Relaxed structures: Hf2Zr2CN3

Biaxial strain was applied to Hf2Zr2CN3 in the (0001) plane. Positive strain is tensile. The atoms and the rest of the lattice relaxed, so that the only stress is the imposed one.

Hf2Zr2CN3 (P3m1), -1.5% biaxial strain in the (0001) plane, relaxed in r2SCAN (VASP):
{"group": "P3m1", "cell": {"a": 3.136, "c": 11.043}, "sites": [["C", "1a", 0, 0, 0.5032], ["Hf", "1b", "1/3", "2/3", 0.8751], ["Hf", "1c", "2/3", "1/3", 0.6235], ["N", "1a", 0, 0, 0.2458], ["N", "1a", 0, 0, 0.7543], ["N", "1a", 0, 0, 0.9962], ["Zr", "1b", "1/3", "2/3", 0.3786], ["Zr", "1c", "2/3", "1/3", 0.1232]]}

Hf2Zr2CN3 (P3m1), -1.5% biaxial strain in the (0001) plane, relaxed in PBEsol (VASP):
{"group": "P3m1", "cell": {"a": 3.118, "c": 10.964}, "sites": [["C", "1a", 0, 0, 0.5028], ["Hf", "1b", "1/3", "2/3", 0.8749], ["Hf", "1c", "2/3", "1/3", 0.624], ["N", "1a", 0, 0, 0.2459], ["N", "1a", 0, 0, 0.7541], ["N", "1a", 0, 0, 0.9968], ["Zr", "1b", "1/3", "2/3", 0.3778], ["Zr", "1c", "2/3", "1/3", 0.1237]]}

Hf2Zr2CN3 (P3m1), +1.5% biaxial strain in the (0001) plane, relaxed in r2SCAN (VASP):
{"group": "P3m1", "cell": {"a": 3.231, "c": 10.919}, "sites": [["C", "1a", 0, 0, 0.503], ["Hf", "1b", "1/3", "2/3", 0.8751], ["Hf", "1c", "2/3", "1/3", 0.6232], ["N", "1a", 0, 0, 0.2454], ["N", "1a", 0, 0, 0.7545], ["N", "1a", 0, 0, 0.9965], ["Zr", "1b", "1/3", "2/3", 0.3786], ["Zr", "1c", "2/3", "1/3", 0.1237]]}

Hf2Zr2CN3 (P3m1), +1.5% biaxial strain in the (0001) plane, relaxed in PBEsol (VASP):
{"group": "P3m1", "cell": {"a": 3.213, "c": 10.824}, "sites": [["C", "1a", 0, 0, 0.5026], ["Hf", "1b", "1/3", "2/3", 0.8748], ["Hf", "1c", "2/3", "1/3", 0.6238], ["N", "1a", 0, 0, 0.2456], ["N", "1a", 0, 0, 0.7542], ["N", "1a", 0, 0, 0.997], ["Zr", "1b", "1/3", "2/3", 0.3778], ["Zr", "1c", "2/3", "1/3", 0.1241]]}

Hf2Zr2CN3 (P3m1), +3% biaxial strain in the (0001) plane, relaxed in r2SCAN (VASP):
{"group": "P3m1", "cell": {"a": 3.279, "c": 10.869}, "sites": [["C", "1a", 0, 0, 0.503], ["Hf", "1b", "1/3", "2/3", 0.8749], ["Hf", "1c", "2/3", "1/3", 0.623], ["N", "1a", 0, 0, 0.2453], ["N", "1a", 0, 0, 0.7546], ["N", "1a", 0, 0, 0.9966], ["Zr", "1b", "1/3", "2/3", 0.3786], ["Zr", "1c", "2/3", "1/3", 0.124]]}

Hf2Zr2CN3 (P3m1), +3% biaxial strain in the (0001) plane, relaxed in PBEsol (VASP):
{"group": "P3m1", "cell": {"a": 3.26, "c": 10.765}, "sites": [["C", "1a", 0, 0, 0.5026], ["Hf", "1b", "1/3", "2/3", 0.8746], ["Hf", "1c", "2/3", "1/3", 0.6236], ["N", "1a", 0, 0, 0.2456], ["N", "1a", 0, 0, 0.7543], ["N", "1a", 0, 0, 0.997], ["Zr", "1b", "1/3", "2/3", 0.3779], ["Zr", "1c", "2/3", "1/3", 0.1245]]}

Hf2Zr2CN3 (P3m1), +3% biaxial strain in the (0001) plane, other dimensions held, relaxed in r2SCAN (VASP):
{"group": "P3m1", "cell": {"a": 3.279, "c": 10.978}, "sites": [["C", "1a", 0, 0, 0.5031], ["Hf", "1b", "1/3", "2/3", 0.8751], ["Hf", "1c", "2/3", "1/3", 0.6227], ["N", "1a", 0, 0, 0.2452], ["N", "1a", 0, 0, 0.7548], ["N", "1a", 0, 0, 0.9964], ["Zr", "1b", "1/3", "2/3", 0.3789], ["Zr", "1c", "2/3", "1/3", 0.1239]]}

Hf2Zr2CN3 (P3m1), +3% biaxial strain in the (0001) plane, other dimensions held, relaxed in PBEsol (VASP):
{"group": "P3m1", "cell": {"a": 3.26, "c": 10.891}, "sites": [["C", "1a", 0, 0, 0.5026], ["Hf", "1b", "1/3", "2/3", 0.8748], ["Hf", "1c", "2/3", "1/3", 0.6233], ["N", "1a", 0, 0, 0.2454], ["N", "1a", 0, 0, 0.7544], ["N", "1a", 0, 0, 0.9969], ["Zr", "1b", "1/3", "2/3", 0.3781], ["Zr", "1c", "2/3", "1/3", 0.1244]]}
